Magnetic moments of V6Fe4Al2B (Fd-3m)

The starting structure is that of W6Fe6C (Fd-3m), with W replaced by V, the Fe on one of its sites replaced by Al, and C replaced by B.

Method
VASP relaxed the atoms and the lattice in PBE, with PBE PAW potentials (B, Al, V_pv, Fe_pv), a 520 eV cutoff, Gaussian smearing of 0.1 eV and 4×4×4 k-points along the computed cell's own vectors. The spins are collinear and spin–orbit coupling is left out, so no moment has an orbital part. An atom's moment is the part within a sphere round it, so the atoms' moments needn't add up to the cell's.

Computing times, on virtual CPUs of a shared server
Method | k-points | Work | Runs | Total CPU time
PBE (VASP) | 4×4×4 | 1 cell of 26 atoms, relaxed | 3 | 75 min
A total includes any relaxation, mostly from another method's geometry, and further runs for band edges, spin states, other properties or references, whose cells and meshes can differ.

The PBE formation energy is against the pure elements, each relaxed by the same method, and has no fitted corrections. In a test on known compounds, such values lay typically 0.05 eV per atom from measured enthalpies, and over 0.18 in one case of ten. It doesn't show whether the crystal is stable against other compounds.

Structure
The crystal is cubic, Fd-3m (No. 227, origin choice 1), with a = 10.817 Å. These and the sites are of the conventional cell, and the computed one has 26 atoms.

Element | Site | Position | Spin moment in PBE (μB)
B | 8a | 0, 0, 0 | 0.00
Al | 16d | 0.1250, 0.1250, 0.6250 | 0.00
V | 48f | 0, 0, 0.1944 | 0.00
Fe | 32e | 0.0886, 0.0886, 0.4114 | 0.00

Results
Net spin moment of the 26-atom cell: PBE gives 0.00 μB
Formation energy: PBE gives −0.173 eV/atom
Volume: PBE gives 12.17 Å³ per atom

In PBE the state given has no atom with a moment of 0.1 μB or more, and no gap or one of under 0.1 eV. Its spins started with sizes of 2.5 μB on V and 3 μB on Fe. The crystal was relaxed from a start with parallel spins. No antiparallel start was tried, and one might keep its moments. The relaxation kept the symmetry of the atoms and their starting spins. Any distortions of under 0.02 Å were then averaged out.